Mn3SbF12 (Im-3m)

The starting structure is that of Cu3SbF12 (Im-3m), with Cu replaced by Mn.

VASP relaxed the atoms and the lattice in PBE+U, with PBE PAW potentials (F, Mn_pv, Sb), a 520 eV cutoff, Gaussian smearing of 0.05 eV, U = 3.9 eV on Mn d and 4×4×4 k-points along the computed cell's own vectors. r2SCAN was run once at that geometry, with no U, from the same starting spins. The spins are collinear and spin–orbit coupling is left out, so no moment has an orbital part. An atom's moment is the part within a sphere round it, so the atoms' moments needn't add up to the cell's. In a test, such moments on V to Ni lay typically 0.2 to 0.4 μB from measured ordered moments. In a test, a search of spin orders like the one below ended with antiparallel spins for three in four known antiferromagnets, and with parallel ones for seven in eight ferromagnets.

Computing times, on virtual CPUs of a shared Intel Xeon server
Method | k-points | Work | Runs | Total CPU time
PBE+U (VASP) | 4×4×4 | 1 cell of 16 atoms, relaxed | 4 | 65 min
r2SCAN (VASP) | 4×4×4 | 1 cell of 16 atoms, fixed geometry | 1 | 29 min
A total includes any relaxation, mostly from another method's geometry, and further runs for band edges, spin states, other properties or references, whose cells and meshes can differ.

A machine-learned potential finds that the relaxed structure, once disturbed, distorts and gains about 12 meV per atom or more. In a metal, r2SCAN tends to overstate moments. The PBE+U formation energy is against the pure elements, each relaxed by the same method but with no U on Mn. It includes the fitted corrections of Wang et al. (2021) that the Materials Project uses: −0.462 eV for each F and −1.668 eV for each Mn. In a test on known compounds, such values lay typically 0.05 eV per atom from measured enthalpies, and over 0.18 in one case of ten. It doesn't show whether the crystal is stable against other compounds.

The crystal is cubic (Im-3m). Its 16-atom cell in fractional coordinates:
a, b, c = 7.051, 7.051, 7.051 Å; α, β, γ = 109.47°, 109.47°, 109.47°
F 0.25 0.5 0.75
F 0.234 0.234 0
F 0 0.766 0.766
F 0 0.234 0.234
F 0.234 0 0.234
F 0.766 0.766 0
F 0.766 0 0.766
F 0.75 0.5 0.25
F 0.5 0.75 0.25
F 0.5 0.25 0.75
F 0.75 0.25 0.5
F 0.25 0.75 0.5
Mn 0.5 0.5 0
Mn 0 0.5 0.5
Mn 0.5 0 0.5
Sb 0 0 0

Spin moments in μB, in the same order of atoms:
PBE+U: 0.00 0.02 0.02 0.02 0.02 0.02 0.02 0.00 0.00 0.00 0.00 0.00 4.46 4.46 4.46 0.06
r2SCAN: 0.03 0.02 0.02 0.02 0.02 0.02 0.02 0.03 0.03 0.03 0.03 0.03 4.37 4.37 4.37 0.08

Net spin moment of the 16-atom cell: PBE+U gives 14.00 μB, r2SCAN gives 14.00 μB
Formation energy: PBE+U gives −2.797 eV/atom
Volume: PBE+U gives 16.87 Å³ per atom

In PBE+U the state given has parallel spins, and no gap or one of under 0.1 eV. Its spins started with sizes of 5 μB on Mn. The crystal was first relaxed from a start with parallel spins, and one other pattern of signs was then tried at that geometry. The first state is the one given. The other had antiparallel spins that don't cancel, with a net moment of 4.51 μB for this cell, and lay 107 meV per atom of Mn above it. An order that wasn't tried may lie lower. The relaxation kept the symmetry of the atoms and their starting spins. Any distortions of under 0.02 Å were then averaged out.